Relaxed structures: MgCd5SeTe5

In MgCd5SeTe5, one Te atom in 10 (site 1 of 5) was replaced by P, S or As. All runs used one cell of 24 atoms, in which the atoms and the lattice relaxed.

MgCd5SeTe5 (Pm), relaxed in HSE12 (our DFT code):
{"group": "Pm", "cell": {"a": 7.91, "b": 4.573, "c": 11.189, "beta": 90.05}, "sites": [["Cd", "1a", 0.1681, 0, 0.331], ["Cd", "1a", 0.5114, 0, 0.0085], ["Cd", "1a", 0.8348, 0, 0.6634], ["Cd", "1b", 0.3335, 0.5, 0.6707], ["Cd", "1b", 0.6669, 0.5, 0.3202], ["Mg", "1b", 0.9828, 0.5, 0.0068], ["Se", "1b", 0.6695, 0.5, 0.0809], ["Te", "1a", 0.1636, 0, 0.0791], ["Te", "1a", 0.5036, 0, 0.7557], ["Te", "1a", 0.8313, 0, 0.4111], ["Te", "1b", 0.3367, 0.5, 0.417], ["Te", "1b", 0.9977, 0.5, 0.7557]]}

MgCd5SeTe5 (Pm), relaxed in HSE06 (our DFT code):
{"group": "Pm", "cell": {"a": 7.924, "b": 4.582, "c": 11.208, "beta": 90.05}, "sites": [["Cd", "1a", 0.3334, 0, 0.6707], ["Cd", "1a", 0.667, 0, 0.3202], ["Cd", "1b", 0.168, 0.5, 0.331], ["Cd", "1b", 0.5113, 0.5, 0.0084], ["Cd", "1b", 0.8349, 0.5, 0.6635], ["Mg", "1a", 0.9829, 0, 0.0068], ["Se", "1a", 0.6697, 0, 0.0808], ["Te", "1a", 0.3367, 0, 0.417], ["Te", "1a", 0.9978, 0, 0.7558], ["Te", "1b", 0.1634, 0.5, 0.079], ["Te", "1b", 0.5036, 0.5, 0.7556], ["Te", "1b", 0.8313, 0.5, 0.4112]]}

MgCd5SeTe5 (Pm), relaxed in optB88-vdW (CP2K):
{"group": "Pm", "cell": {"a": 8.025, "b": 4.639, "c": 11.328, "beta": 90.06}, "sites": [["Cd", "1a", 0.332, 0, 0.6724], ["Cd", "1a", 0.6659, 0, 0.3202], ["Cd", "1b", 0.1699, 0.5, 0.3299], ["Cd", "1b", 0.5116, 0.5, 0.0062], ["Cd", "1b", 0.8385, 0.5, 0.6622], ["Mg", "1a", 0.9796, 0, 0.0109], ["Se", "1a", 0.6671, 0, 0.0806], ["Te", "1a", 0.3367, 0, 0.4179], ["Te", "1a", 0.9972, 0, 0.7582], ["Te", "1b", 0.1634, 0.5, 0.0779], ["Te", "1b", 0.5057, 0.5, 0.7538], ["Te", "1b", 0.8324, 0.5, 0.4098]]}

P substituting for Te (site 1 of 5) in MgCd5SeTe5 (Pm), 1 in 10, relaxed in r2SCAN (our DFT code):
24
Lattice="-7.8055 4.5264 0.0085 7.8055 4.5264 -0.0085 0.0118 4.5264 -11.1622" pbc="T T T"
Mg 7.678 9.032 -11.11
Mg -0.127 9.073 -11.102
Cd -3.776 11.316 -11.09
Te 1.288 6.79 -10.288
Se -2.585 9.03 -10.292
Se 5.22 9.075 -10.301
Te 1.319 11.316 -10.259
Cd 5.2 9.047 -7.649
Cd -2.605 9.058 -7.641
Cd 1.333 6.79 -7.489
Cd -6.476 6.79 -7.438
Te -1.32 6.79 -6.555
Te 6.476 6.79 -6.528
Te 2.647 4.537 -6.435
Te 2.647 9.042 -6.435
Cd -1.291 6.79 -3.724
Cd 6.265 6.79 -3.68
Cd 2.74 4.759 -3.576
Cd 2.74 8.82 -3.576
Te -3.924 6.79 -2.751
Te 0.007 4.494 -2.749
P 3.943 6.79 -2.704
Te 0.007 9.085 -2.749
Cd 3.983 6.79 -0.183

P substituting for Te (site 1 of 5) in MgCd5SeTe5 (Pm), 1 in 10, relaxed in PBEsol (our DFT code):
24
Lattice="-7.7397 4.4816 0.0095 7.7397 4.4816 -0.0095 0.0133 4.4816 -11.0552" pbc="T T T"
Mg 7.607 8.939 -11.005
Mg -0.133 8.987 -10.996
Cd -3.746 11.204 -10.992
Te 1.288 6.722 -10.188
Se -2.585 8.939 -10.187
Se 5.154 8.988 -10.197
Te 1.325 11.204 -10.153
Cd -2.585 8.97 -7.56
Cd 5.155 8.957 -7.57
Cd -6.421 6.722 -7.359
Cd 1.325 6.722 -7.417
Te -1.305 6.722 -6.494
Te 6.424 6.722 -6.465
Te 2.626 4.492 -6.367
Te 2.626 8.952 -6.367
Cd -1.276 6.722 -3.692
Cd 6.218 6.722 -3.649
Cd 2.721 4.711 -3.543
Cd 2.721 8.734 -3.543
Te 0.015 4.446 -2.738
Te -3.888 6.722 -2.731
P 3.917 6.722 -2.679
Te 0.015 8.999 -2.738
Cd 3.948 6.722 -0.182

P substituting for Te (site 1 of 5) in MgCd5SeTe5 (Pm), 1 in 10, relaxed in HSE06 (our DFT code):
24
Lattice="-7.8105 4.5242 0.0067 7.8105 4.5242 -0.0067 0.0093 4.5242 -11.1912" pbc="T T T"
Mg 7.68 9.026 -11.136
Mg -0.13 9.07 -11.129
Cd -3.785 11.311 -11.117
Te 1.283 6.786 -10.314
Se -2.589 9.028 -10.315
Se 5.221 9.069 -10.321
Te 1.314 11.311 -10.283
Cd 5.206 9.043 -7.666
Cd -2.605 9.054 -7.659
Cd -6.486 6.786 -7.461
Cd 1.33 6.786 -7.514
Te -1.32 6.786 -6.567
Te 2.648 4.535 -6.456
Te 6.479 6.786 -6.538
Te 2.648 9.037 -6.456
Cd -1.292 6.786 -3.737
Cd 6.273 6.786 -3.69
Cd 2.74 4.752 -3.598
Cd 2.74 8.821 -3.598
Te 0.008 4.493 -2.752
Te -3.923 6.786 -2.755
Te 0.008 9.079 -2.752
P 3.944 6.786 -2.709
Cd 3.981 6.786 -0.18

P substituting for Te (site 1 of 5) in MgCd5SeTe5 (Pm), 1 in 10, relaxed in optB88-vdW (CP2K):
24
Lattice="-7.9069 4.5854 0.0042 7.9069 4.5854 -0.0042 0.0057 4.5854 -11.3014" pbc="T T T"
Cd -3.806 11.464 -11.257
Mg 7.795 9.136 -11.213
Mg -0.112 9.206 -11.209
Te 1.319 6.878 -10.432
Se -2.612 9.147 -10.432
Se 5.295 9.194 -10.436
Te 1.366 11.464 -10.383
Cd -2.658 9.172 -7.745
Cd 5.249 9.17 -7.749
Cd 1.334 6.878 -7.599
Cd -6.572 6.878 -7.527
Te -1.35 6.878 -6.634
Te 6.543 6.878 -6.613
Te 2.664 4.601 -6.509
Te 2.664 9.155 -6.509
Cd -1.313 6.878 -3.759
Cd 6.342 6.878 -3.73
Cd 2.754 4.831 -3.611
Cd 2.754 8.925 -3.611
Te -0.006 4.549 -2.762
Te -3.995 6.878 -2.807
Te -0.006 9.207 -2.762
P 3.991 6.878 -2.746
Cd 4.069 6.878 -0.202

S substituting for Te (site 1 of 5) in MgCd5SeTe5 (Pm), 1 in 10, relaxed in r2SCAN (our DFT code):
24
Lattice="-7.8429 4.541 0.0063 7.8429 4.541 -0.0063 0.0089 4.541 -11.0898" pbc="T T T"
Mg -0.117 9.098 -11.018
Mg 7.726 9.066 -11.024
Cd -3.809 11.353 -11.009
Se -2.597 9.052 -10.26
Se 5.245 9.113 -10.266
Te 1.296 6.812 -10.225
Te 1.326 11.353 -10.179
Cd -2.62 9.074 -7.59
Cd 5.223 9.09 -7.596
Cd 1.327 6.812 -7.425
Cd -6.505 6.812 -7.321
Te -1.327 6.812 -6.543
Te 6.488 6.812 -6.512
Te 2.668 4.57 -6.402
Te 2.668 9.053 -6.402
Cd -1.298 6.812 -3.726
Cd 6.374 6.812 -3.669
Cd 2.708 4.702 -3.563
Cd 2.708 8.921 -3.563
Te -0.007 4.529 -2.719
Te -3.917 6.812 -2.727
S 3.955 6.812 -2.709
Te -0.007 9.094 -2.719
Cd 3.989 6.812 -0.115

S substituting for Te (site 1 of 5) in MgCd5SeTe5 (Pm), 1 in 10, relaxed in PBEsol (our DFT code):
24
Lattice="-7.7796 4.4994 0.0059 7.7796 4.4994 -0.0059 0.0083 4.4994 -10.9801" pbc="T T T"
Mg -0.123 9.019 -10.903
Mg 7.657 8.978 -10.909
Cd -3.779 11.248 -10.909
Se -2.598 8.968 -10.154
Se 5.181 9.029 -10.16
Te 1.295 6.749 -10.126
Te 1.328 11.248 -10.062
Cd -2.601 8.99 -7.51
Cd 5.178 9.007 -7.516
Cd 1.318 6.749 -7.354
Cd -6.451 6.749 -7.236
Te -1.314 6.749 -6.483
Te 6.436 6.749 -6.449
Te 2.648 4.53 -6.336
Te 2.648 8.968 -6.336
Cd -1.285 6.749 -3.693
Cd 6.324 6.749 -3.635
Cd 2.69 4.661 -3.527
Cd 2.69 8.837 -3.527
Te -0.003 4.487 -2.704
Te -3.882 6.749 -2.71
S 3.927 6.749 -2.685
Te -0.003 9.012 -2.704
Cd 3.954 6.749 -0.118

S substituting for Te (site 1 of 5) in MgCd5SeTe5 (Pm), 1 in 10, relaxed in HSE12 (our DFT code):
24
Lattice="-7.8377 4.5339 0.0032 7.8377 4.5339 -0.0032 0.0045 4.5339 -11.0824" pbc="T T T"
Mg -0.122 9.084 -11.013
Mg 7.715 9.052 -11.016
Cd -3.813 11.335 -11.006
Se 5.236 9.097 -10.252
Te 1.29 6.801 -10.216
Se -2.602 9.039 -10.249
Te 1.321 11.335 -10.174
Cd -2.618 9.06 -7.579
Cd 5.22 9.076 -7.583
Cd 1.322 6.801 -7.419
Cd -6.506 6.801 -7.324
Te -1.327 6.801 -6.534
Te 6.483 6.801 -6.501
Te 2.663 4.561 -6.402
Te 2.663 9.041 -6.402
Cd -1.298 6.801 -3.718
Cd 6.37 6.801 -3.66
Cd 2.705 4.692 -3.565
Cd 2.705 8.91 -3.565
Te -0.006 4.522 -2.718
Te -3.915 6.801 -2.727
S 3.949 6.801 -2.709
Te -0.006 9.08 -2.718
Cd 3.986 6.801 -0.116

S substituting for Te (site 1 of 5) in MgCd5SeTe5 (Pm), 1 in 10, relaxed in HSE06 (our DFT code):
24
Lattice="-7.8514 4.5423 0.0032 7.8514 4.5423 -0.0032 0.0046 4.5423 -11.1008" pbc="T T T"
Mg -0.123 9.101 -11.03
Mg 7.729 9.068 -11.033
Cd -3.82 11.356 -11.025
Se -2.606 9.055 -10.266
Se 5.246 9.114 -10.269
Te 1.291 6.813 -10.235
Te 1.321 11.356 -10.192
Cd -2.622 9.076 -7.591
Cd 5.23 9.093 -7.594
Cd 1.325 6.813 -7.433
Cd -6.517 6.813 -7.336
Te -1.329 6.813 -6.544
Te 6.495 6.813 -6.511
Te 2.667 4.57 -6.414
Te 2.667 9.057 -6.414
Cd -1.3 6.813 -3.723
Cd 6.382 6.813 -3.665
Cd 2.709 4.7 -3.572
Cd 2.709 8.927 -3.572
Te -0.006 4.53 -2.721
Te -3.922 6.813 -2.733
S 3.956 6.813 -2.714
Te -0.006 9.096 -2.721
Cd 3.993 6.813 -0.116

As substituting for Te (site 1 of 5) in MgCd5SeTe5 (Pm), 1 in 10, relaxed in r2SCAN (our DFT code):
24
Lattice="-7.8218 4.5407 0.0075 7.8218 4.5407 -0.0075 0.0104 4.5407 -11.2033" pbc="T T T"
Mg -0.129 9.096 -11.136
Mg 7.693 9.067 -11.144
Cd -3.791 11.352 -11.117
Te 1.286 6.811 -10.321
Se -2.585 9.07 -10.31
Se 5.236 9.093 -10.318
Te 1.308 11.352 -10.303
Cd -2.606 9.084 -7.654
Cd 5.216 9.079 -7.661
Cd -6.491 6.811 -7.485
Cd 1.327 6.811 -7.514
Te -1.324 6.811 -6.577
Te 6.496 6.811 -6.568
Te 2.644 4.547 -6.484
Te 2.644 9.075 -6.484
Cd -1.296 6.811 -3.746
Cd 6.349 6.811 -3.734
Cd 2.714 4.714 -3.633
Cd 2.714 8.908 -3.633
Te -0.002 4.517 -2.75
Te -0.002 9.105 -2.75
Te -3.922 6.811 -2.745
As 3.951 6.811 -2.705
Cd -3.819 2.27 -0.095

As substituting for Te (site 1 of 5) in MgCd5SeTe5 (Pm), 1 in 10, relaxed in PBEsol (our DFT code):
24
Lattice="-7.7622 4.4953 0.0081 7.7622 4.4953 -0.0081 0.0113 4.4953 -11.0947" pbc="T T T"
Mg -0.136 9.007 -11.028
Mg 7.626 8.974 -11.036
Cd -3.764 11.238 -11.017
Te 1.288 6.743 -10.219
Se -2.588 8.978 -10.203
Se 5.175 9.003 -10.211
Te 1.313 11.238 -10.198
Cd -2.589 8.995 -7.571
Cd 5.173 8.986 -7.579
Cd -6.44 6.743 -7.408
Cd 1.319 6.743 -7.44
Te -1.31 6.743 -6.516
Te 6.451 6.743 -6.505
Te 2.626 4.501 -6.415
Te 2.626 8.984 -6.415
Cd -1.283 6.743 -3.714
Cd 6.308 6.743 -3.701
Cd 2.694 4.665 -3.597
Cd 2.694 8.821 -3.597
Te 0.006 4.47 -2.738
Te -3.888 6.743 -2.725
As 3.929 6.743 -2.682
Te 0.006 9.016 -2.738
Cd -3.792 2.248 -0.092

As substituting for Te (site 1 of 5) in MgCd5SeTe5 (Pm), 1 in 10, relaxed in HSE06 (our DFT code):
24
Lattice="-7.8334 4.5339 0.005 7.8334 4.5339 -0.005 0.0067 4.5339 -11.2366" pbc="T T T"
Mg -0.133 9.083 -11.168
Mg 7.7 9.052 -11.173
Cd -3.803 11.335 -11.147
Te 1.284 6.801 -10.351
Se -2.592 9.057 -10.336
Se 5.242 9.078 -10.341
Te 1.302 11.335 -10.33
Cd -2.609 9.071 -7.674
Cd 5.225 9.065 -7.679
Cd 1.324 6.801 -7.541
Cd 1.324 11.335 -7.516
Te -1.323 6.801 -6.593
Te 6.506 6.801 -6.581
Te 2.649 4.54 -6.508
Te 2.649 9.062 -6.508
Cd -1.299 6.801 -3.764
Cd 2.711 4.7 -3.66
Cd 6.363 6.801 -3.748
Cd 2.711 8.902 -3.66
Te -0.001 4.513 -2.754
Te -0.001 9.089 -2.754
Te -3.923 6.801 -2.75
As 3.956 6.801 -2.707
Cd -3.833 2.267 -0.089

As substituting for Te (site 1 of 5) in MgCd5SeTe5 (Pm), 1 in 10, relaxed in optB88-vdW (CP2K):
24
Lattice="-7.9268 4.6006 0.0012 7.9268 4.6006 -0.0012 0.0013 4.6006 -11.3464" pbc="T T T"
Mg -0.118 9.227 -11.253
Mg 7.808 9.175 -11.254
Cd -3.83 11.501 -11.281
Te 1.311 6.901 -10.466
Se -2.615 9.191 -10.451
Se 5.312 9.212 -10.452
Te 1.348 11.501 -10.433
Cd -2.659 9.201 -7.758
Cd 5.268 9.202 -7.759
Cd -6.593 6.901 -7.582
Cd 1.327 6.901 -7.624
Te -1.356 6.901 -6.66
Te 6.565 6.901 -6.651
Te 2.662 4.61 -6.564
Te 2.662 9.191 -6.564
Cd -1.322 6.901 -3.786
Cd 6.435 6.901 -3.779
Cd 2.728 4.779 -3.674
Cd 2.728 9.022 -3.674
Te -0.015 4.576 -2.767
Te -3.993 6.901 -2.796
Te -0.015 9.225 -2.767
As 3.998 6.901 -2.745
Cd -3.836 2.3 -0.11
